Crystal record: Cd2GeSiAsP3 (P1)

This crystal was modelled from Cd2GeSiP4 (I-4) by replacing 25% of the P by As in an ordered pattern.

Method
r2SCAN: meta-GGA DFT (our DFT code), gave the structure
HSE06: hybrid DFT (VASP), at the r2SCAN geometry
PBEsol: plane-wave DFT (our DFT code), relaxed for itself

Computing times, on virtual CPUs of a shared AMD EPYC server
Method | k-points | One run
r2SCAN (our DFT code) | 6×6×6 | 3.6 min on 1 CPU
PBEsol (our DFT code) | 6×6×6 | 2.2 min on 1 CPU
HSE06 (VASP) | 3×3×3 | not given
One run is the wall time to compute the 8-atom cell from scratch, at fixed geometry with those k-points, plus any analysis of its bands, orbitals and charges, which differs between methods.

The formation energy's elemental references include orthorhombic P.

Structure
data_Cd2GeSiAsP3
_symmetry_space_group_name_H-M 'P1'
_symmetry_Int_Tables_number 1
_cell_length_a 5.763
_cell_length_b 5.803
_cell_length_c 6.737
_cell_angle_alpha 64.91
_cell_angle_beta 64.71
_cell_angle_gamma 89.94
loop_
_atom_site_label
_atom_site_fract_x
_atom_site_fract_y
_atom_site_fract_z
Si1 0.7582 0.2572 0.4956
As1 0.4123 0.8846 0.7437
P1 0.1192 0.1627 0.2569
P2 0.8406 0.3717 0.7441
P3 0.6316 0.5815 0.255
Ge1 0.5034 0.4941 0.0029
Cd1 0.9881 0.0035 0.0091
Cd2 0.2465 0.7448 0.4927

Stability
At 0 K, r2SCAN finds no imaginary vibration at the zone centre. Its r2SCAN energy of mixing from Cd2GeSiP4 and Cd2GeSiAs4 in the I-4 structure is +3 meV/atom.

Properties
Band gap (eV): r2SCAN gives 1.41, HSE06 gives 1.89, PBEsol gives 1.03
Formation energy (eV/atom): r2SCAN gives −0.215, PBEsol gives −0.134
Volume per atom (Å³): r2SCAN gives 22.49, PBEsol gives 22.16
Mean static permittivity: r2SCAN gives 13.2
Bulk modulus (GPa): PBEsol gives 74

In r2SCAN the gap is indirect; the valence edge is mainly P p and As p.